Relaxed structures: InAlWO6

Biaxial strain was applied to InAlWO6 in the (11-20) plane. Positive strain is tensile. The atoms and the rest of the lattice relaxed, so that the only stress is the imposed one.

InAlWO6 (P-31c), -2.4% biaxial strain in the (11-20) plane, relaxed in r2SCAN (VASP):
{"group": "C2/c", "cell": {"a": 5.084, "b": 8.439, "c": 8.973, "beta": 90.29}, "sites": [["Al", "4e", 0, 0.3302, 0.75], ["In", "4a", 0, 0, 0], ["O", "8f", 0.1391, 0.4961, 0.8656], ["O", "8f", 0.1792, 0.1786, 0.8633], ["O", "8f", 0.1851, 0.1778, 0.3641], ["W", "4e", 0, 0.3336, 0.25]]}

InAlWO6 (P-31c), -2.4% biaxial strain in the (11-20) plane, relaxed in PBEsol (VASP):
{"group": "C2/c", "cell": {"a": 5.088, "b": 8.442, "c": 8.959, "beta": 90.3}, "sites": [["Al", "4e", 0, 0.3303, 0.75], ["In", "4a", 0, 0, 0], ["O", "8f", 0.1392, 0.4965, 0.8662], ["O", "8f", 0.1799, 0.1784, 0.8637], ["O", "8f", 0.1847, 0.1778, 0.3646], ["W", "4e", 0, 0.3335, 0.25]]}

InAlWO6 (P-31c), -1.2% biaxial strain in the (11-20) plane, relaxed in r2SCAN (VASP):
{"group": "C2/c", "cell": {"a": 5.037, "b": 8.542, "c": 9.083, "beta": 90.12}, "sites": [["Al", "4e", 0, 0.3317, 0.75], ["In", "4a", 0, 0, 0], ["O", "8f", 0.1403, 0.4971, 0.864], ["O", "8f", 0.1777, 0.1794, 0.8629], ["O", "8f", 0.1835, 0.1781, 0.3634], ["W", "4e", 0, 0.3335, 0.25]]}

InAlWO6 (P-31c), -1.2% biaxial strain in the (11-20) plane, relaxed in PBEsol (VASP):
{"group": "C2/c", "cell": {"a": 5.04, "b": 8.546, "c": 9.07, "beta": 90.12}, "sites": [["Al", "4e", 0, 0.3318, 0.75], ["In", "4a", 0, 0, 0], ["O", "8f", 0.1404, 0.4975, 0.8646], ["O", "8f", 0.1782, 0.1793, 0.8634], ["O", "8f", 0.183, 0.1781, 0.3638], ["W", "4e", 0, 0.3335, 0.25]]}

InAlWO6 (P-31c), +1.2% biaxial strain in the (11-20) plane, relaxed in r2SCAN (VASP):
{"group": "C2/c", "cell": {"a": 4.948, "b": 8.75, "c": 9.304, "beta": 90.07}, "sites": [["Al", "4e", 0, 0.335, 0.25], ["In", "4a", 0, 0, 0], ["O", "8f", 0.1426, 0.4991, 0.1388], ["O", "8f", 0.1754, 0.181, 0.1379], ["O", "8f", 0.1811, 0.1786, 0.6383], ["W", "4e", 0, 0.3331, 0.75]]}

InAlWO6 (P-31c), +1.2% biaxial strain in the (11-20) plane, relaxed in PBEsol (VASP):
{"group": "C2/c", "cell": {"a": 4.949, "b": 8.753, "c": 9.29, "beta": 90.07}, "sites": [["Al", "4e", 0, 0.3349, 0.25], ["In", "4a", 0, 0, 0], ["O", "8f", 0.1428, 0.4994, 0.1384], ["O", "8f", 0.1757, 0.1806, 0.1374], ["O", "8f", 0.1804, 0.1787, 0.6378], ["W", "4e", 0, 0.3332, 0.75]]}

InAlWO6 (P-31c), +2.4% biaxial strain in the (11-20) plane, relaxed in r2SCAN (VASP):
{"group": "C2/c", "cell": {"a": 4.906, "b": 8.854, "c": 9.414, "beta": 90.06}, "sites": [["Al", "4e", 0, 0.3366, 0.25], ["In", "4a", 0, 0, 0], ["O", "8f", 0.1439, 0.5, 0.1401], ["O", "8f", 0.1747, 0.1816, 0.1383], ["O", "8f", 0.1803, 0.1789, 0.6392], ["W", "4e", 0, 0.3328, 0.75]]}

InAlWO6 (P-31c), +2.4% biaxial strain in the (11-20) plane, relaxed in PBEsol (VASP):
{"group": "C2/c", "cell": {"a": 4.906, "b": 8.857, "c": 9.4, "beta": 90.06}, "sites": [["Al", "4e", 0, 0.3365, 0.25], ["In", "4a", 0, 0, 0], ["O", "8f", 0.1441, 0.4998, 0.6397], ["O", "8f", 0.1749, 0.1811, 0.1379], ["O", "8f", 0.1796, 0.1791, 0.6387], ["W", "4e", 0, 0.3329, 0.75]]}

InAlWO6 (P-31c), +2.4% biaxial strain in the (11-20) plane, other dimensions held, relaxed in r2SCAN (VASP):
{"group": "C2/c", "cell": {"a": 4.992, "b": 8.854, "c": 9.414, "beta": 90.0}, "sites": [["Al", "4e", 0, 0.3352, 0.25], ["In", "4a", 0, 0, 0], ["O", "8f", 0.1428, 0.4999, 0.1401], ["O", "8f", 0.1769, 0.1808, 0.1391], ["O", "8f", 0.1806, 0.1792, 0.6397], ["W", "4e", 0, 0.333, 0.75]]}

InAlWO6 (P-31c), +2.4% biaxial strain in the (11-20) plane, other dimensions held, relaxed in PBEsol (VASP):
{"group": "C2/c", "cell": {"a": 4.994, "b": 8.857, "c": 9.4, "beta": 90.0}, "sites": [["Al", "4e", 0, 0.3351, 0.25], ["In", "4a", 0, 0, 0], ["O", "8f", 0.143, 0.4999, 0.6398], ["O", "8f", 0.1771, 0.1804, 0.1387], ["O", "8f", 0.1798, 0.1794, 0.6392], ["W", "4e", 0, 0.3331, 0.75]]}
